Relaxed structures: MgS2

Films of MgS2 with (11-20) faces were cut to different thicknesses. Each has the bulk's composition, and bare surfaces. The in-plane lattice was held at the bulk's, and all atoms relaxed.

MgS2 (R-3m), relaxed in r2SCAN:
{"group": "R-3m", "cell": {"a": 3.943, "c": 13.717}, "sites": [["Mg", "3b", 0, 0, 0.5], ["S", "6c", 0, 0, 0.0761]]}

The (11-20) surface of MgS2 (R-3m), 4.0 Å film, relaxed in r2SCAN:
6
Lattice="6.4523 -0.0277 0 -1.613 4.8462 0 0 0 14.9916" pbc="T T F"
S 3.313 1.854 6.328
S 1.527 2.965 6.328
Mg -0.806 2.423 7.155
Mg 3.226 -0.014 7.836
S 5.559 0.528 8.664
S -0.72 4.291 8.664

The (11-20) surface of MgS2 (R-3m), 4.0 Å film, relaxed in PBE:
6
Lattice="6.4907 0 0 -1.6017 4.868 0 0 0 14.9916" pbc="T T F"
S 3.348 1.877 6.304
S 1.541 2.991 6.304
Mg -0.801 2.434 7.172
Mg 3.245 0 7.82
S 5.588 0.557 8.688
S -0.699 4.311 8.688

The (11-20) surface of MgS2 (R-3m), 10.0 Å film, relaxed in r2SCAN:
15
Lattice="6.4523 -0.0277 0 -1.613 4.8462 0 0 0 20.9666" pbc="T T F"
S 3.21 1.708 6.512
S 1.629 3.11 6.512
Mg -0.806 2.423 6.851
Mg 3.226 -0.014 8.419
S 5.656 0.64 8.571
S -0.816 4.179 8.571
S 3.162 1.671 10.483
Mg -0.806 2.423 10.483
S 1.677 3.148 10.483
S 5.656 0.64 12.395
S -0.816 4.179 12.395
Mg 3.226 -0.014 12.548
Mg -0.806 2.423 14.115
S 3.21 1.708 14.455
S 1.629 3.11 14.455

The (11-20) surface of MgS2 (R-3m), 10.0 Å film, relaxed in PBE:
15
Lattice="6.4907 0 0 -1.6017 4.868 0 0 0 20.9666" pbc="T T F"
S 3.24 1.725 6.463
S 1.649 3.143 6.463
Mg -0.801 2.434 6.826
Mg 3.245 0 8.393
S 5.683 0.671 8.555
S -0.794 4.197 8.555
S 3.193 1.688 10.483
Mg -0.801 2.434 10.483
S 1.696 3.18 10.483
S 5.683 0.671 12.411
S -0.794 4.197 12.411
Mg 3.245 0 12.573
Mg -0.801 2.434 14.14
S 3.24 1.725 14.504
S 1.649 3.143 14.504

The (11-20) surface of MgS2 (R-3m), 15.9 Å film, relaxed in r2SCAN:
24
Lattice="6.4523 -0.0277 0 -1.613 4.8462 0 0 0 26.9415" pbc="T T F"
S 3.213 1.711 6.523
S 1.626 3.107 6.523
Mg -0.806 2.423 6.917
Mg 3.226 -0.014 8.41
S 5.658 0.643 8.644
S -0.819 4.176 8.644
S 3.164 1.675 10.472
S 1.676 3.144 10.472
Mg -0.806 2.423 10.587
Mg 3.226 -0.014 12.436
S 5.708 0.704 12.528
S -0.869 4.114 12.528
S 3.164 1.678 14.414
S 1.675 3.141 14.414
Mg -0.806 2.423 14.506
Mg 3.226 -0.014 16.354
S 5.708 0.707 16.469
S -0.869 4.111 16.469
S 3.214 1.739 18.298
S 1.625 3.079 18.298
Mg -0.806 2.423 18.531
Mg 3.226 -0.014 20.025
S 5.658 0.671 20.419
S -0.819 4.148 20.419

The (11-20) surface of MgS2 (R-3m), 15.9 Å film, relaxed in PBE:
24
Lattice="6.4907 0 0 -1.6017 4.868 0 0 0 26.9415" pbc="T T F"
S 3.244 1.729 6.441
S 1.645 3.139 6.441
Mg -0.801 2.434 6.865
Mg 3.245 0 8.351
S 5.686 0.674 8.602
S -0.797 4.194 8.602
S 3.195 1.692 10.438
S 1.694 3.176 10.438
Mg -0.801 2.434 10.564
Mg 3.245 0 12.421
S 5.738 0.738 12.522
S -0.849 4.13 12.522
S 3.197 1.696 14.419
S 1.692 3.172 14.419
Mg -0.801 2.434 14.52
Mg 3.245 0 16.378
S 5.74 0.742 16.504
S -0.851 4.126 16.504
S 3.249 1.76 18.339
S 1.64 3.108 18.339
Mg -0.801 2.434 18.591
Mg 3.245 0 20.076
S 5.691 0.705 20.5
S -0.802 4.163 20.5

The (11-20) surface of MgS2 (R-3m), 21.9 Å film, relaxed in r2SCAN:
33
Lattice="6.4523 -0.0277 0 -1.613 4.8462 0 0 0 32.9165" pbc="T T F"
S 3.212 1.71 6.561
S 1.627 3.108 6.561
Mg -0.806 2.423 6.939
Mg 3.226 -0.014 8.453
S 5.658 0.642 8.664
S -0.819 4.176 8.664
S 3.162 1.672 10.519
S 1.678 3.146 10.519
Mg -0.806 2.423 10.603
Mg 3.226 -0.014 12.492
S 5.707 0.703 12.539
S -0.868 4.115 12.539
S 3.158 1.67 14.48
Mg -0.806 2.423 14.499
S 1.682 3.149 14.48
Mg 3.226 -0.014 16.458
S 5.711 0.707 16.458
S -0.872 4.111 16.458
S 3.158 1.67 18.436
Mg -0.806 2.423 18.418
S 1.682 3.149 18.436
Mg 3.226 -0.014 20.424
S 5.707 0.703 20.377
S -0.868 4.115 20.377
Mg -0.806 2.423 22.314
S 3.162 1.672 22.398
S 1.678 3.146 22.398
S 5.658 0.642 24.253
S -0.819 4.176 24.253
Mg 3.226 -0.014 24.463
Mg -0.806 2.423 25.978
S 3.212 1.71 26.355
S 1.627 3.108 26.355

The (11-20) surface of MgS2 (R-3m), 21.9 Å film, relaxed in PBE:
33
Lattice="6.4907 0 0 -1.6017 4.868 0 0 0 32.9165" pbc="T T F"
S 3.243 1.728 6.459
S 1.646 3.14 6.459
Mg -0.801 2.434 6.864
Mg 3.245 0 8.372
S 5.686 0.674 8.598
S -0.797 4.194 8.598
S 3.193 1.69 10.462
S 1.696 3.178 10.462
Mg -0.801 2.434 10.554
Mg 3.245 0 12.455
S 5.737 0.736 12.506
S -0.848 4.132 12.506
S 3.19 1.689 14.461
Mg -0.801 2.434 14.483
S 1.699 3.179 14.461
Mg 3.245 0 16.458
S 5.741 0.74 16.458
S -0.852 4.128 16.458
Mg -0.801 2.434 18.434
S 3.19 1.689 18.455
S 1.699 3.179 18.455
S 5.737 0.736 20.41
S -0.848 4.132 20.41
Mg 3.245 0 20.462
Mg -0.801 2.434 22.363
S 3.193 1.69 22.455
S 1.696 3.178 22.455
S 5.686 0.674 24.319
S -0.797 4.194 24.319
Mg 3.245 0 24.544
Mg -0.801 2.434 26.053
S 3.243 1.728 26.457
S 1.646 3.14 26.457
